Relaxed structures: NbW4Mo2

Films of NbW4Mo2 were cut with (010) or (100) faces. Each has the bulk's composition, and bare surfaces. Indices refer to the conventional cell of the ordered crystal (Fmm2). The in-plane lattice was held at the bulk's, and all atoms relaxed.

NbW4Mo2 (Fmm2), relaxed in PBEsol:
{"group": "Fmm2", "cell": {"a": 3.157, "b": 4.472, "c": 31.349}, "sites": [["Mo", "4a", 0, 0, 0.5693], ["Mo", "4a", 0, 0, 0.8575], ["Nb", "4a", 0, 0, 0.1425], ["W", "4a", 0, 0, 0.287], ["W", "4a", 0, 0, 0.4283], ["W", "4a", 0, 0, 0.7163], ["W", "4a", 0, 0, 0.9992]]}

The (010) surface of NbW4Mo2 (Fmm2), 8.9 Å film, relaxed in r2SCAN:
28
Lattice="15.8416 -0.0007 0 -0.3183 3.1603 0 0 0 19.7082" pbc="T T F"
Nb 11.194 1.127 6.404
W 2.23 0.225 6.582
W 6.706 0.675 6.568
W -0.128 1.583 6.569
Mo 4.316 2.031 6.591
W 8.728 2.475 6.564
Mo 13.359 2.942 6.571
W 0.015 0.001 8.732
Mo 4.478 0.451 8.724
W 8.922 0.899 8.719
Mo 13.483 1.358 8.714
W 2.084 1.806 8.733
W 6.541 2.255 8.734
Nb 11.053 2.709 8.7
W 2.243 0.226 10.975
W 6.7 0.675 10.975
Nb 11.212 1.129 11.008
W -0.145 1.582 10.976
Mo 4.319 2.031 10.984
W 8.763 2.479 10.989
Mo 13.323 2.938 10.994
W 0.031 0.003 13.139
Mo 4.476 0.451 13.117
W 8.887 0.895 13.144
Mo 13.518 1.361 13.137
W 2.071 1.805 13.127
W 6.547 2.256 13.14
Nb 11.034 2.708 13.305

The (010) surface of NbW4Mo2 (Fmm2), 8.9 Å film, relaxed in PBEsol:
28
Lattice="15.7536 -0.0001 0 -0.3164 3.1415 0 0 0 19.7082" pbc="T T F"
Nb 11.137 1.122 6.441
W 2.22 0.224 6.596
W 6.668 0.672 6.583
W -0.132 1.573 6.582
Mo 4.292 2.019 6.612
W 8.685 2.461 6.581
Mo 13.28 2.924 6.597
W 0.012 0.001 8.738
Mo 4.453 0.448 8.736
W 8.877 0.894 8.729
Mo 13.404 1.35 8.727
W 2.073 1.796 8.741
W 6.503 2.242 8.74
Nb 10.993 2.694 8.712
W 2.232 0.225 10.967
W 6.662 0.671 10.968
Nb 11.151 1.123 10.996
W -0.146 1.572 10.97
Mo 4.294 2.019 10.972
W 8.718 2.465 10.98
Mo 13.246 2.921 10.982
W 0.027 0.003 13.127
Mo 4.45 0.448 13.097
W 8.844 0.891 13.127
Mo 13.438 1.353 13.112
W 2.061 1.794 13.112
W 6.51 2.242 13.125
Nb 10.978 2.692 13.267

The (100) surface of NbW4Mo2 (Fmm2), 7.9 Å film, relaxed in r2SCAN:
35
Lattice="4.4973 0 0 -2.2486 15.7618 0 0 0 19.3149" pbc="T T F"
Nb 0 11.494 6.484
W 2.249 0.304 6.597
W 0 1.972 6.598
Mo 2.249 4.472 6.621
W 0 6.995 6.618
W 2.249 8.643 6.612
Mo 2.249 13.395 6.624
Mo 0 4.483 8.002
Nb 2.249 11.278 8.013
Mo 0 13.593 8.036
W 2.249 2.32 8.084
W 2.249 6.645 8.087
W 0 9.003 8.075
W 2.249 15.754 8.089
W 2.249 0.022 9.657
W 0 2.255 9.657
Mo 2.249 4.48 9.657
W 0 6.721 9.657
W 2.249 8.936 9.657
Nb 0 11.32 9.657
Mo 2.249 13.515 9.657
W 2.249 2.32 11.231
W 2.249 6.645 11.228
W 0 9.003 11.24
W 2.249 15.754 11.225
Mo 0 4.483 11.313
Nb 2.249 11.278 11.302
Mo 0 13.593 11.279
W 2.249 0.304 12.718
W 0 1.972 12.717
Mo 2.249 4.472 12.694
W 0 6.995 12.696
W 2.249 8.643 12.702
Mo 2.249 13.395 12.691
Nb 0 11.494 12.831

The (100) surface of NbW4Mo2 (Fmm2), 7.9 Å film, relaxed in PBEsol:
35
Lattice="4.4721 0 0 -2.236 15.6743 0 0 0 19.3149" pbc="T T F"
Nb 0 11.289 6.528
W 2.236 0.298 6.609
W 0 1.967 6.615
Mo 2.236 4.461 6.648
W 0 6.948 6.625
W 2.236 8.605 6.618
Mo 2.236 13.437 6.672
Mo 0 4.461 8.009
Nb 2.236 11.217 8.017
Mo 0 13.499 8.017
W 2.236 2.312 8.094
W 2.236 6.614 8.098
W 0 8.972 8.078
W 2.236 15.645 8.099
W 2.236 0.002 9.657
W 0 2.25 9.657
Mo 2.236 4.465 9.657
W 0 6.694 9.657
W 2.236 8.904 9.657
Nb 0 11.264 9.657
Mo 2.236 13.434 9.657
W 2.236 2.312 11.221
W 2.236 6.614 11.217
W 0 8.972 11.237
W 2.236 15.645 11.215
Mo 0 4.461 11.306
Nb 2.236 11.217 11.298
Mo 0 13.499 11.298
Mo 2.236 13.437 12.642
W 2.236 0.298 12.706
W 0 1.967 12.7
Mo 2.236 4.461 12.667
W 0 6.948 12.69
W 2.236 8.605 12.697
Nb 0 11.289 12.787
